Relaxed structures: Pt3Te4

In Pt3Te4, every Pt atom was replaced by Ti, Ru, Rh or Ir. Each began in the structure of Pt3Te4, and the atoms and the lattice relaxed within its symmetry.

Pt3Te4 (R-3m), relaxed in r2SCAN+rVV10 (VASP):
{"group": "R-3m", "cell": {"a": 4.0, "c": 36.056}, "sites": [["Pt", "3a", 0, 0, 0], ["Pt", "6c", 0, 0, 0.1463], ["Te", "6c", 0, 0, 0.295], ["Te", "6c", 0, 0, 0.4459]]}

Ti3Te4 (R-3m), relaxed in rev-vdW-DF2 (VASP):
{"group": "R-3m", "cell": {"a": 3.685, "c": 44.823}, "sites": [["Te", "6c", 0, 0, 0.2943], ["Te", "6c", 0, 0, 0.4403], ["Ti", "3a", 0, 0, 0], ["Ti", "6c", 0, 0, 0.1439]]}

Ru3Te4 (R-3m), unstable to distortion according to a learned potential, relaxed in rev-vdW-DF2 (VASP):
{"group": "R-3m", "cell": {"a": 3.935, "c": 36.353}, "sites": [["Ru", "3a", 0, 0, 0], ["Ru", "6c", 0, 0, 0.1557], ["Te", "6c", 0, 0, 0.2944], ["Te", "6c", 0, 0, 0.4469]]}

Rh3Te4 (R-3m), relaxed in r2SCAN+rVV10 (VASP):
{"group": "R-3m", "cell": {"a": 3.933, "c": 35.786}, "sites": [["Rh", "3a", 0, 0, 0], ["Rh", "6c", 0, 0, 0.1501], ["Te", "6c", 0, 0, 0.295], ["Te", "6c", 0, 0, 0.4477]]}

Rh3Te4 (R-3m), relaxed in rev-vdW-DF2 (VASP):
{"group": "R-3m", "cell": {"a": 3.955, "c": 35.53}, "sites": [["Rh", "3a", 0, 0, 0], ["Rh", "6c", 0, 0, 0.1508], ["Te", "6c", 0, 0, 0.2946], ["Te", "6c", 0, 0, 0.4473]]}

Ir3Te4 (R-3m), relaxed in rev-vdW-DF2 (VASP):
{"group": "R-3m", "cell": {"a": 3.995, "c": 35.679}, "sites": [["Ir", "3a", 0, 0, 0], ["Ir", "6c", 0, 0, 0.1521], ["Te", "6c", 0, 0, 0.2952], ["Te", "6c", 0, 0, 0.4457]]}

Ru3Te4 (R-3m), held on the lattice of Pt3Te4, relaxed in r2SCAN+rVV10 (VASP):
{"group": "R-3m", "cell": {"a": 4.001, "c": 36.048}, "sites": [["Ru", "3a", 0, 0, 0], ["Ru", "6c", 0, 0, 0.1567], ["Te", "6c", 0, 0, 0.2956], ["Te", "6c", 0, 0, 0.4486]]}

Ru3Te4 (R-3m), held on the lattice of Pt3Te4, relaxed in rev-vdW-DF2 (VASP):
{"group": "R-3m", "cell": {"a": 4.024, "c": 35.773}, "sites": [["Ru", "3a", 0, 0, 0], ["Ru", "6c", 0, 0, 0.1567], ["Te", "6c", 0, 0, 0.2951], ["Te", "6c", 0, 0, 0.4482]]}
